Tetragonal ZnCu3O4 from first principles

ZnCu3O4 was derived from SnO (P4/nmm) by replacing 25% of the Sn by Zn in an ordered pattern, then replacing Sn by Cu.

Method
The geometry is from PBE+D3(BJ) (420 eV cutoff) under symmetry constraints.

Computing times, on virtual CPUs of a shared Intel Xeon (Granite Rapids) server
Method | k-points | One run
PBE+D3(BJ) | 9×9×9 | 86 s on 1 CPU
One run is the wall time to compute the 8-atom cell from scratch, at fixed geometry with those k-points, plus any analysis of its bands, orbitals and charges, which differs between methods.

The cell's proportions changed by 46% as it relaxed. A machine-learned potential finds that this structure, once disturbed, distorts and gains at least 105 meV per atom. The density of states is a broadened average over interpolated bands, and can be 20% or more from the value at the Fermi level itself.

Properties
Property | PBE+D3(BJ)
Formation energy (eV/atom) | −0.508
Volume per atom (Å³) | 11.81
Density of states at E_F (states/eV per atom) | 0.39
Highest phonon at Γ (cm⁻¹) | 570

It has no band gap in PBE+D3(BJ), and the states at the Fermi level are mainly Cu d and O p.

Stability
At 0 K, PBE+D3(BJ) finds no imaginary vibration at the zone centre.

Structure
data_ZnCu3O4
_symmetry_space_group_name_H-M 'I4mm'
_symmetry_Int_Tables_number 107
_cell_length_a 5.458
_cell_length_b 5.458
_cell_length_c 6.341
_cell_angle_alpha 90
_cell_angle_beta 90
_cell_angle_gamma 90
loop_
_atom_site_label
_atom_site_fract_x
_atom_site_fract_y
_atom_site_fract_z
O1 0.252 0.252 0.2538
Zn1 0 0 0.1742
Cu1 0 0 0.7151
Cu2 0 0.5 0.2977